Relaxed structures: BeO

Biaxial strain was applied to BeO in the (110) plane. Positive strain is tensile. The atoms and the rest of the lattice relaxed, so that the only stress is the imposed one.

BeO (F-43m), relaxed in MS2 (VASP):
{"group": "F-43m", "cell": {"a": 3.791}, "sites": [["Be", "4a", 0, 0, 0], ["O", "4d", 0.25, 0.25, 0.75]]}

BeO (F-43m), -1% biaxial strain in the (110) plane, relaxed in r2SCAN (VASP):
{"group": "Imm2", "cell": {"a": 2.661, "b": 2.699, "c": 3.763}, "sites": [["Be", "2a", 0, 0, 0.9995], ["O", "2b", 0, 0.5, 0.7505]]}

BeO (F-43m), -1% biaxial strain in the (110) plane, relaxed in PBEsol (Quantum ESPRESSO):
{"group": "Imm2", "cell": {"a": 2.655, "b": 2.694, "c": 3.755}, "sites": [["Be", "2a", 0, 0, 0.9993], ["O", "2b", 0, 0.5, 0.7507]]}

BeO (F-43m), -1% biaxial strain in the (110) plane, relaxed in MS-B86bl (VASP):
{"group": "Imm2", "cell": {"a": 2.682, "b": 2.72, "c": 3.793}, "sites": [["Be", "2a", 0, 0, 0.9994], ["O", "2b", 0, 0.5, 0.7506]]}

BeO (F-43m), -1% biaxial strain in the (110) plane, relaxed in MS2 (VASP):
{"group": "Imm2", "cell": {"a": 2.654, "b": 2.692, "c": 3.753}, "sites": [["Be", "2a", 0, 0, 0.9994], ["O", "2b", 0, 0.5, 0.7506]]}

BeO (F-43m), +1% biaxial strain in the (110) plane, relaxed in r2SCAN (VASP):
{"group": "Imm2", "cell": {"a": 2.678, "b": 2.715, "c": 3.839}, "sites": [["Be", "2a", 0, 0, 0.9997], ["O", "2b", 0, 0.5, 0.7503]]}

BeO (F-43m), +1% biaxial strain in the (110) plane, relaxed in PBEsol (Quantum ESPRESSO):
{"group": "Imm2", "cell": {"a": 2.671, "b": 2.709, "c": 3.831}, "sites": [["Be", "2a", 0, 0, 0.0005], ["O", "2b", 0, 0.5, 0.2495]]}

BeO (F-43m), +1% biaxial strain in the (110) plane, relaxed in MS-B86bl (VASP):
{"group": "Imm2", "cell": {"a": 2.699, "b": 2.736, "c": 3.87}, "sites": [["Be", "2a", 0, 0, 0.9996], ["O", "2b", 0, 0.5, 0.7504]]}

BeO (F-43m), +1% biaxial strain in the (110) plane, relaxed in MS2 (VASP):
{"group": "Imm2", "cell": {"a": 2.67, "b": 2.707, "c": 3.829}, "sites": [["Be", "2a", 0, 0, 0.9996], ["O", "2b", 0, 0.5, 0.7504]]}

BeO (F-43m), +2% biaxial strain in the (110) plane, relaxed in r2SCAN (VASP):
{"group": "Imm2", "cell": {"a": 2.669, "b": 2.742, "c": 3.877}, "sites": [["Be", "2a", 0, 0, 0.9995], ["O", "2b", 0, 0.5, 0.7505]]}

BeO (F-43m), +2% biaxial strain in the (110) plane, relaxed in PBEsol (Quantum ESPRESSO):
{"group": "Imm2", "cell": {"a": 2.662, "b": 2.736, "c": 3.869}, "sites": [["Be", "2a", 0, 0, 0.9991], ["O", "2b", 0, 0.5, 0.7509]]}

BeO (F-43m), +2% biaxial strain in the (110) plane, relaxed in MS-B86bl (VASP):
{"group": "Imm2", "cell": {"a": 2.69, "b": 2.764, "c": 3.908}, "sites": [["Be", "2a", 0, 0, 0.9994], ["O", "2b", 0, 0.5, 0.7506]]}

BeO (F-43m), +2% biaxial strain in the (110) plane, relaxed in MS2 (VASP):
{"group": "Imm2", "cell": {"a": 2.661, "b": 2.734, "c": 3.867}, "sites": [["Be", "2a", 0, 0, 0.9993], ["O", "2b", 0, 0.5, 0.7507]]}

BeO (F-43m), +2% biaxial strain in the (110) plane, other dimensions held, relaxed in r2SCAN (VASP):
{"group": "Imm2", "cell": {"a": 2.688, "b": 2.742, "c": 3.877}, "sites": [["Be", "2a", 0, 0, 0.9997], ["O", "2b", 0, 0.5, 0.7503]]}

BeO (F-43m), +2% biaxial strain in the (110) plane, other dimensions held, relaxed in PBEsol (Quantum ESPRESSO):
{"group": "Imm2", "cell": {"a": 2.682, "b": 2.736, "c": 3.869}, "sites": [["Be", "2a", 0, 0, 0.9994], ["O", "2b", 0, 0.5, 0.7506]]}

BeO (F-43m), +2% biaxial strain in the (110) plane, other dimensions held, relaxed in MS-B86bl (VASP):
{"group": "Imm2", "cell": {"a": 2.709, "b": 2.764, "c": 3.908}, "sites": [["Be", "2a", 0, 0, 0.9996], ["O", "2b", 0, 0.5, 0.7504]]}

BeO (F-43m), +2% biaxial strain in the (110) plane, other dimensions held, relaxed in MS2 (VASP):
{"group": "Imm2", "cell": {"a": 2.68, "b": 2.734, "c": 3.867}, "sites": [["Be", "2a", 0, 0, 0.9995], ["O", "2b", 0, 0.5, 0.7505]]}
